Relaxed structures: Mg3Ga

The outermost plane of Ga on both faces of a (111) film of Mg3Ga was replaced by Al, In or Sn. The film has 20 atoms in its cell. They relaxed, at the in-plane lattice that an earlier step gave it.

A (111) film of Mg3Ga, about 12 Å thick, with Sn for the outermost Ga, relaxed in PBEsol:
20
Lattice="6.1 0 0 -3.05 5.2828 0 0 0 23.1292" pbc="T T F"
Mg 0 1.779 6.515
Sn 3.05 1.761 6.483
Mg -1.509 4.393 6.515
Mg 1.509 4.393 6.515
Ga 0 3.522 9.031
Mg 1.509 0.871 9.091
Mg 4.591 0.871 9.091
Mg 3.05 3.54 9.091
Ga 0 0 11.565
Mg 3.05 0 11.565
Mg -1.525 2.641 11.565
Mg 1.525 2.641 11.565
Mg 0 1.742 14.038
Mg -1.541 4.412 14.038
Mg 1.541 4.412 14.038
Ga 3.05 1.761 14.098
Mg 1.541 0.889 16.615
Mg 4.559 0.889 16.615
Sn 0 3.522 16.646
Mg 3.05 3.504 16.615

A (111) film of Mg3Ga, about 12 Å thick, with Sn for the outermost Ga, relaxed in r2SCAN:
20
Lattice="6.1 0 0 -3.05 5.2828 0 0 0 23.1292" pbc="T T F"
Mg 0 1.782 6.543
Sn 3.05 1.761 6.473
Mg -1.507 4.392 6.543
Mg 1.507 4.392 6.543
Ga 0 3.522 9.038
Mg 1.509 0.871 9.102
Mg 4.591 0.871 9.102
Mg 3.05 3.541 9.102
Ga 0 0 11.565
Mg 3.05 0 11.565
Mg -1.525 2.641 11.565
Mg 1.525 2.641 11.565
Mg 0 1.742 14.027
Mg -1.541 4.412 14.027
Mg 1.541 4.412 14.027
Ga 3.05 1.761 14.091
Mg 1.543 0.891 16.587
Mg 4.557 0.891 16.587
Mg 3.05 3.501 16.587
Sn 0 3.522 16.656
